Relaxed structures: MnCo3PtNi3

In MnCo3PtNi3, every Mn atom was replaced by Fe, Cu or W. Each began in the structure of MnCo3PtNi3, and the atoms and the lattice relaxed within its symmetry.

MnCo3PtNi3 (P-4m2), spin-polarized, relaxed in vdW-DF-cx (VASP):
{"group": "P-4m2", "cell": {"a": 3.558, "c": 7.107}, "sites": [["Co", "1c", 0.5, 0.5, 0.5], ["Co", "2g", 0, 0.5, 0.7423], ["Mn", "1d", 0, 0, 0.5], ["Ni", "1b", 0.5, 0.5, 0], ["Ni", "2g", 0, 0.5, 0.2574], ["Pt", "1a", 0, 0, 0]]}

FeCo3PtNi3 (P-4m2), spin-polarized, relaxed in PBEsol (GPAW):
{"group": "P-4m2", "cell": {"a": 3.56, "c": 7.087}, "sites": [["Co", "1c", 0.5, 0.5, 0.5], ["Co", "2g", 0, 0.5, 0.7403], ["Fe", "1d", 0, 0, 0.5], ["Ni", "1b", 0.5, 0.5, 0], ["Ni", "2g", 0, 0.5, 0.2581], ["Pt", "1a", 0, 0, 0]]}

FeCo3PtNi3 (P-4m2), spin-polarized, relaxed in vdW-DF-cx (VASP):
{"group": "P-4m2", "cell": {"a": 3.56, "c": 7.083}, "sites": [["Co", "1c", 0.5, 0.5, 0.5], ["Co", "2g", 0, 0.5, 0.7391], ["Fe", "1d", 0, 0, 0.5], ["Ni", "1b", 0.5, 0.5, 0], ["Ni", "2g", 0, 0.5, 0.2589], ["Pt", "1a", 0, 0, 0]]}

CuCo3PtNi3 (P-4m2), spin-polarized, relaxed in vdW-DF-cx (VASP):
{"group": "P-4m2", "cell": {"a": 3.568, "c": 7.052}, "sites": [["Co", "1c", 0.5, 0.5, 0.5], ["Co", "2g", 0, 0.5, 0.7413], ["Cu", "1d", 0, 0, 0.5], ["Ni", "1b", 0.5, 0.5, 0], ["Ni", "2g", 0, 0.5, 0.2594], ["Pt", "1a", 0, 0, 0]]}

WCo3PtNi3 (P-4m2), spin-polarized, relaxed in vdW-DF-cx (VASP):
{"group": "P-4m2", "cell": {"a": 3.579, "c": 7.205}, "sites": [["Co", "1c", 0.5, 0.5, 0.5], ["Co", "2g", 0, 0.5, 0.7415], ["Ni", "1b", 0.5, 0.5, 0], ["Ni", "2g", 0, 0.5, 0.2564], ["Pt", "1a", 0, 0, 0], ["W", "1d", 0, 0, 0.5]]}
